Relaxed structures: AlSbO4

Biaxial strain was applied to AlSbO4 in the (0001) plane. Positive strain is tensile. The atoms and the rest of the lattice relaxed, so that the only stress is the imposed one.

AlSbO4 (P3121), -3% biaxial strain in the (0001) plane, relaxed in PBE (Quantum ESPRESSO):
{"group": "P3_121", "cell": {"a": 5.174, "c": 12.156}, "sites": [["Al", "3a", 0, 0.4507, "2/3"], ["O", "6c", 0.0801, 0.6843, 0.7836], ["O", "6c", 0.1004, 0.7024, 0.291], ["Sb", "3b", 0, 0.449, "1/6"]]}

AlSbO4 (P3121), -1.5% biaxial strain in the (0001) plane, relaxed in PBE (Quantum ESPRESSO):
{"group": "P3_121", "cell": {"a": 5.254, "c": 12.085}, "sites": [["Al", "3a", 0, 0.4534, "2/3"], ["O", "6c", 0.0883, 0.6897, 0.7828], ["O", "6c", 0.1088, 0.7069, 0.2901], ["Sb", "3b", 0, 0.4512, "1/6"]]}

AlSbO4 (P3121), +1.5% biaxial strain in the (0001) plane, relaxed in PBE (Quantum ESPRESSO):
{"group": "P3_121", "cell": {"a": 5.414, "c": 11.943}, "sites": [["Al", "3a", 0, 0.4593, "2/3"], ["O", "6c", 0.1048, 0.7014, 0.7807], ["O", "6c", 0.1253, 0.7169, 0.2878], ["Sb", "3b", 0, 0.4565, "1/6"]]}

AlSbO4 (P3121), +3% biaxial strain in the (0001) plane, relaxed in PBE (Quantum ESPRESSO):
{"group": "P3_121", "cell": {"a": 5.494, "c": 11.87}, "sites": [["Al", "3a", 0, 0.4625, "2/3"], ["O", "6c", 0.1132, 0.7076, 0.7793], ["O", "6c", 0.1334, 0.7224, 0.2864], ["Sb", "3b", 0, 0.4596, "1/6"]]}

AlSbO4 (P3121), +3% biaxial strain in the (0001) plane, other dimensions held, relaxed in PBE (Quantum ESPRESSO):
{"group": "P3_121", "cell": {"a": 5.494, "c": 12.014}, "sites": [["Al", "3a", 0, 0.4644, "2/3"], ["O", "6c", 0.1164, 0.7098, 0.778], ["O", "6c", 0.1361, 0.7245, 0.285], ["Sb", "3b", 0, 0.4617, "1/6"]]}
